Relaxed structures: TiSiC2

Films of TiSiC2 with (10-10) faces were cut to different thicknesses. Each has the bulk's composition, and bare surfaces. Indices refer to the conventional cell of the ordered crystal (P63mc). The in-plane lattice was held at the bulk's, and all atoms relaxed.

The (10-10) surface of TiSiC2 (P63mc), 5.6 Å film, relaxed in PBEsol (VASP):
16
Lattice="3.2211 0 0 0 10.2895 0 0 0 17.6501" pbc="T T F"
C 0 2.487 6.312
Si 0 0.764 6.821
Ti 1.611 3.4 7.026
C 1.611 10.172 7.325
C 1.611 5.584 7.533
Ti 1.611 7.838 7.697
Si 0 5.751 8.483
C 0 7.713 8.751
C 1.611 2.569 8.899
Si 1.611 0.606 9.167
Ti 0 2.693 9.953
C 0 0.439 10.117
C 0 5.027 10.326
Ti 0 8.545 10.625
Si 1.611 5.908 10.829
C 1.611 7.632 11.339

The (10-10) surface of TiSiC2 (P63mc), 8.4 Å film, relaxed in PBEsol (VASP):
24
Lattice="3.2211 0 0 0 10.2895 0 0 0 20.4402" pbc="T T F"
C 0 2.492 6.376
Si 0 0.77 6.859
Ti 1.611 3.364 7.14
C 1.611 10.176 7.356
C 1.611 5.554 7.508
Ti 1.611 7.812 7.542
Si 0 5.809 8.447
C 0 7.741 8.564
C 1.611 2.504 9.042
Si 1.611 0.602 9.215
Ti 0 3.173 9.986
C 0 0.136 10.153
C 0 5.28 10.287
Ti 0 8.318 10.454
Si 1.611 5.746 11.226
C 1.611 7.648 11.398
C 0 2.596 11.877
Si 0 0.664 11.993
C 1.611 0.409 12.932
Ti 1.611 2.667 12.898
C 1.611 5.031 13.084
Ti 1.611 8.508 13.3
Si 0 5.915 13.582
C 0 7.637 14.064

The (10-10) surface of TiSiC2 (P63mc), 11.2 Å film, relaxed in PBEsol (VASP):
32
Lattice="3.2211 0 0 0 10.2895 0 0 0 23.2302" pbc="T T F"
C 0 2.481 6.396
Si 0 0.764 6.886
Ti 1.611 3.345 7.17
C 1.611 10.179 7.395
C 1.611 5.532 7.493
Ti 1.611 7.768 7.499
Si 0 5.769 8.439
C 0 7.707 8.511
C 1.611 2.521 9.08
Si 1.611 0.629 9.241
Ti 0 3.137 10.071
C 0 0.164 10.187
C 0 5.266 10.287
Ti 0 8.369 10.356
Si 1.611 5.811 11.189
C 1.611 7.689 11.248
Si 0 0.667 12.041
C 0 2.544 11.982
C 1.611 0.121 12.943
Ti 1.611 3.224 12.874
C 1.611 5.309 13.043
Ti 1.611 8.282 13.159
Si 0 5.774 13.989
C 0 7.666 14.15
C 1.611 2.562 14.719
Si 1.611 0.625 14.791
C 0 0.387 15.737
Ti 0 2.623 15.731
C 0 5.034 15.835
Ti 0 8.49 16.061
Si 1.611 5.909 16.344
C 1.611 7.625 16.834

The (10-10) surface of TiSiC2 (P63mc), 14.0 Å film, relaxed in PBEsol (VASP):
40
Lattice="3.2211 0 0 0 10.2895 0 0 0 26.0203" pbc="T T F"
C 0 2.467 6.403
Si 0 0.755 6.903
Ti 1.611 3.33 7.177
C 1.611 10.173 7.416
C 1.611 5.515 7.486
Ti 1.611 7.745 7.476
Si 0 5.753 8.433
C 0 7.691 8.484
C 1.611 2.52 9.094
Si 1.611 0.632 9.257
Ti 0 3.13 10.091
C 0 0.167 10.211
C 0 5.257 10.28
Ti 0 8.371 10.317
Si 1.611 5.789 11.188
C 1.611 7.678 11.204
C 0 2.558 12.004
Si 0 0.686 12.062
Ti 1.611 3.185 12.941
C 1.611 0.147 12.972
C 1.611 5.292 13.048
Ti 1.611 8.33 13.079
Si 0 5.831 13.958
C 0 7.703 14.017
Si 1.611 0.644 14.832
C 1.611 2.534 14.817
C 0 0.112 15.74
Ti 0 3.227 15.703
C 0 5.312 15.81
Ti 0 8.275 15.929
Si 1.611 5.777 16.763
C 1.611 7.664 16.926
C 0 2.546 17.537
Si 0 0.609 17.588
C 1.611 0.37 18.534
Ti 1.611 2.6 18.544
C 1.611 5.028 18.604
Ti 1.611 8.475 18.843
Si 0 5.9 19.117
C 0 7.612 19.617
